Crystal record: CuTiF6 (I4/m)

This crystal was derived from CuZrF6 (C2/m) by replacing Zr by Ti.

How was it computed?
Structure relaxed by PBEsol in a DFT program. Also run on that structure: the hybrid HSE06. Relaxed separately: the machine-learned potential SevenNet-l3i5.

Computing times, on virtual CPUs of a shared AMD EPYC server
Method | k-points | One run
PBEsol | 8×8×9 | 2 min on 1 CPU
HSE06 | 5×5×5 | 1.8 min on 2 CPUs
SevenNet-l3i5 | n/a | under 1 s on 1 CPU
PBEsol+DMFT (w2dynamics) | 8×8×8 | not given
One run is the wall time to compute the 8-atom cell from scratch, at fixed geometry with those k-points, plus any analysis of its bands, orbitals and charges, which differs between methods. DMFT's k-points and times are for primitive cells, which can have fewer atoms, and one run covers its bands and all the iterations of its loop.

Bulk CuTiF6 was computed with parallel spins. At its relaxed geometry under PBEsol, the lower of two antiparallel starts ends within 15 meV per magnetic atom, so the true order is left open.

What does the calculation predict?
Property | Method and value
Band gap (eV) | PBEsol gives 0.00, HSE06 gives 3.87
Formation energy (eV/atom) | PBEsol gives −2.667, SevenNet-l3i5 gives −2.720
Spin moment per atom (μB) | PBEsol gives 0.12, HSE06 gives 0.12
Volume per atom (Å³) | PBEsol gives 13.94, SevenNet-l3i5 gives 14.94
Highest TO phonon at Γ (cm⁻¹) | PBEsol gives 647, SevenNet-l3i5 gives 641

It has no band gap in PBEsol. r2SCAN in a DFT program has no result, as its relaxation didn't settle in 14 steps. Dynamical mean-field theory (PBEsol+DMFT in w2dynamics; U = 9.4 eV and J = 0.98 eV on Cu d; a static U of 12 eV on F p) describes the paramagnet at 600 K. Such results depend on U and J, and a gap is typically 0.6 eV off. The paramagnet is an insulator, whose states are 73% Cu d just below the gap and 0% just above. It has a gap of about 3.4 eV and unscreened d moments of up to 1.0 μB.

What is known of its stability?
At 0 K, PBEsol finds it unstable, with imaginary vibration at the zone centre (down to 26i cm⁻¹).

Where are the atoms?
The crystal is tetragonal (I4/m). Its primitive cell in extended XYZ format, in Å:
8
Lattice="3.7512 -3.9627 -0.0278 3.7512 3.9627 -0.0278 -3.7236 0 3.7791" pbc="T T T"
F 3.751 -1.845 -0.028
F 3.751 1.845 -0.028
F -1.822 0 3.398
F 5.601 0 0.325
F 0.38 0 1.902
F 3.398 0 1.822
Cu 0 0 0
Ti 3.751 0 -0.028

Ti has 6 F at 1.85 to 1.88 Å; Cu has 6 F at 1.94 to 2.12 Å.